Relaxed structures: V3Si

In V3Si, one V atom in 24 was replaced by Mo or Hf. All runs used one cell of 32 atoms, in which the atoms and the lattice relaxed.

Mo substituting for V in V3Si (Pm-3n), 1 in 24, relaxed in r2SCAN (VASP):
{"group": "I-4m2", "cell": {"a": 9.391, "c": 9.363}, "sites": [["Mo", "2d", 0, 0.5, 0.75], ["Si", "8i", 0, 0.2471, 0.8762], ["Si", "8i", 0, 0.2503, 0.3752], ["V", "2a", 0, 0, 0], ["V", "2b", 0, 0, 0.5], ["V", "2c", 0, 0.5, 0.25], ["V", "4e", 0, 0, 0.2509], ["V", "4f", 0, 0.5, 0.001], ["V", "16j", 0.1261, 0.2483, 0.6248], ["V", "16j", 0.1261, 0.2505, 0.1255]]}

Mo substituting for V in V3Si (Pm-3n), 1 in 24, relaxed in PBEsol (VASP):
{"group": "I-4m2", "cell": {"a": 9.319, "c": 9.326}, "sites": [["Mo", "2d", 0, 0.5, 0.75], ["Si", "8i", 0, 0.2474, 0.8763], ["Si", "8i", 0, 0.25, 0.3751], ["V", "2a", 0, 0, 0], ["V", "2b", 0, 0, 0.5], ["V", "2c", 0, 0.5, 0.25], ["V", "4e", 0, 0, 0.2504], ["V", "4f", 0, 0.5, 0.0021], ["V", "16j", 0.1254, 0.2484, 0.625], ["V", "16j", 0.1257, 0.2504, 0.1255]]}

Hf substituting for V in V3Si (Pm-3n), 1 in 24, relaxed in r2SCAN (VASP):
{"group": "I-4m2", "cell": {"a": 9.457, "c": 9.37}, "sites": [["Hf", "2d", 0, 0.5, 0.75], ["Si", "8i", 0, 0.243, 0.8771], ["Si", "8i", 0, 0.2468, 0.3737], ["V", "2a", 0, 0, 0], ["V", "2b", 0, 0, 0.5], ["V", "2c", 0, 0.5, 0.25], ["V", "4e", 0, 0, 0.2501], ["V", "4f", 0, 0.5, 0.0151], ["V", "16j", 0.1265, 0.2503, 0.1257], ["V", "16j", 0.1267, 0.2469, 0.6226]]}

Hf substituting for V in V3Si (Pm-3n), 1 in 24, relaxed in PBEsol (VASP):
{"group": "I-4m2", "cell": {"a": 9.391, "c": 9.317}, "sites": [["Hf", "2d", 0, 0.5, 0.75], ["Si", "8i", 0, 0.2428, 0.8772], ["Si", "8i", 0, 0.2473, 0.3741], ["V", "2a", 0, 0, 0], ["V", "2b", 0, 0, 0.5], ["V", "2c", 0, 0.5, 0.25], ["V", "4e", 0, 0, 0.2506], ["V", "4f", 0, 0.5, 0.0136], ["V", "16j", 0.1263, 0.25, 0.1257], ["V", "16j", 0.1271, 0.2471, 0.6228]]}
